Relaxed structures: TaMo

Films of TaMo with (010) faces were cut to different thicknesses. Each has the bulk's composition, and bare surfaces. Indices refer to the conventional cell of the ordered crystal (Cmmm). On the cubic axes of the simpler crystal in which Mo and Ta aren't told apart, (010) is of the type {110}. The in-plane lattice was held at the bulk's, and all atoms relaxed.

The (010) surface of TaMo (Cmmm), 7.0 Å film, relaxed in PBE (GPAW):
6
Lattice="3.2374 0 0 0 4.4806 0 0 0 17.6599" pbc="T T F"
Ta 1.619 0 6.488
Mo 0 2.24 6.621
Ta 0 0 8.83
Mo 1.619 2.24 8.83
Mo 0 2.24 11.039
Ta 1.619 0 11.172

The (010) surface of TaMo (Cmmm), 9.3 Å film, relaxed in PBE (GPAW):
8
Lattice="3.2374 0 0 0 4.4806 0 0 0 19.9899" pbc="T T F"
Ta 1.619 0 6.497
Mo 0 2.24 6.651
Ta 0 0 8.819
Mo 1.619 2.24 8.829
Ta 1.619 0 11.171
Mo 0 2.24 11.161
Mo 1.619 2.24 13.339
Ta 0 0 13.493

The (010) surface of TaMo (Cmmm), 11.6 Å film, relaxed in PBE (GPAW):
10
Lattice="3.2374 0 0 0 4.4806 0 0 0 22.3198" pbc="T T F"
Ta 1.619 0 6.502
Mo 0 2.24 6.65
Ta 0 0 8.822
Mo 1.619 2.24 8.832
Ta 1.619 0 11.16
Mo 0 2.24 11.16
Ta 0 0 13.498
Mo 1.619 2.24 13.487
Mo 0 2.24 15.67
Ta 1.619 0 15.818

The (010) surface of TaMo (Cmmm), 14.0 Å film, relaxed in PBE (GPAW):
12
Lattice="3.2374 0 0 0 4.4806 0 0 0 24.6498" pbc="T T F"
Ta 1.619 0 6.508
Mo 0 2.24 6.658
Ta 0 0 8.827
Mo 1.619 2.24 8.831
Ta 1.619 0 11.168
Mo 0 2.24 11.174
Ta 0 0 13.482
Mo 1.619 2.24 13.476
Ta 1.619 0 15.823
Mo 0 2.24 15.818
Mo 1.619 2.24 17.991
Ta 0 0 18.142
